Relaxed structures: W2Mo2Se7Te

Biaxial strain was applied to W2Mo2Se7Te in the (0001) plane. Positive strain is tensile. The atoms and the rest of the lattice relaxed, so that the only stress is the imposed one.

W2Mo2Se7Te (P3m1), -1.5% biaxial strain in the (0001) plane, relaxed in PBE+D3(BJ) (VASP):
{"group": "P3m1", "cell": {"a": 3.255, "c": 25.935}, "sites": [["Mo", "1a", 0, 0, 0.377], ["Mo", "1c", "2/3", "1/3", 0.1318], ["Se", "1a", 0, 0, 0.1962], ["Se", "1a", 0, 0, 0.5582], ["Se", "1a", 0, 0, 0.689], ["Se", "1c", "2/3", "1/3", 0.312], ["Se", "1c", "2/3", "1/3", 0.4419], ["Se", "1c", "2/3", "1/3", 0.8055], ["Se", "1c", "2/3", "1/3", 0.9364], ["Te", "1a", 0, 0, 0.0573], ["W", "1a", 0, 0, 0.8709], ["W", "1c", "2/3", "1/3", 0.6237]]}

W2Mo2Se7Te (P3m1), -3% biaxial strain in the (0001) plane, relaxed in PBE+D3(BJ) (VASP):
{"group": "P3m1", "cell": {"a": 3.206, "c": 26.101}, "sites": [["Mo", "1a", 0, 0, 0.3771], ["Mo", "1c", "2/3", "1/3", 0.1318], ["Se", "1a", 0, 0, 0.1965], ["Se", "1a", 0, 0, 0.5579], ["Se", "1a", 0, 0, 0.6894], ["Se", "1c", "2/3", "1/3", 0.3118], ["Se", "1c", "2/3", "1/3", 0.4423], ["Se", "1c", "2/3", "1/3", 0.8051], ["Se", "1c", "2/3", "1/3", 0.9366], ["Te", "1a", 0, 0, 0.0569], ["W", "1a", 0, 0, 0.8709], ["W", "1c", "2/3", "1/3", 0.6237]]}

W2Mo2Se7Te (P3m1), -4.5% biaxial strain in the (0001) plane, relaxed in PBE+D3(BJ) (VASP):
{"group": "P3m1", "cell": {"a": 3.156, "c": 26.27}, "sites": [["Mo", "1a", 0, 0, 0.3771], ["Mo", "1c", "2/3", "1/3", 0.1317], ["Se", "1a", 0, 0, 0.1967], ["Se", "1a", 0, 0, 0.5577], ["Se", "1a", 0, 0, 0.6898], ["Se", "1c", "2/3", "1/3", 0.3116], ["Se", "1c", "2/3", "1/3", 0.4426], ["Se", "1c", "2/3", "1/3", 0.8048], ["Se", "1c", "2/3", "1/3", 0.9369], ["Te", "1a", 0, 0, 0.0565], ["W", "1a", 0, 0, 0.8708], ["W", "1c", "2/3", "1/3", 0.6238]]}

W2Mo2Se7Te (P3m1), -4.5% biaxial strain in the (0001) plane, other dimensions held, relaxed in PBE+D3(BJ) (VASP):
{"group": "P3m1", "cell": {"a": 3.156, "c": 25.78}, "sites": [["Mo", "1a", 0, 0, 0.3772], ["Mo", "1c", "2/3", "1/3", 0.132], ["Se", "1a", 0, 0, 0.198], ["Se", "1a", 0, 0, 0.5565], ["Se", "1a", 0, 0, 0.6908], ["Se", "1c", "2/3", "1/3", 0.3105], ["Se", "1c", "2/3", "1/3", 0.4437], ["Se", "1c", "2/3", "1/3", 0.8036], ["Se", "1c", "2/3", "1/3", 0.9379], ["Te", "1a", 0, 0, 0.0555], ["W", "1a", 0, 0, 0.8707], ["W", "1c", "2/3", "1/3", 0.6237]]}
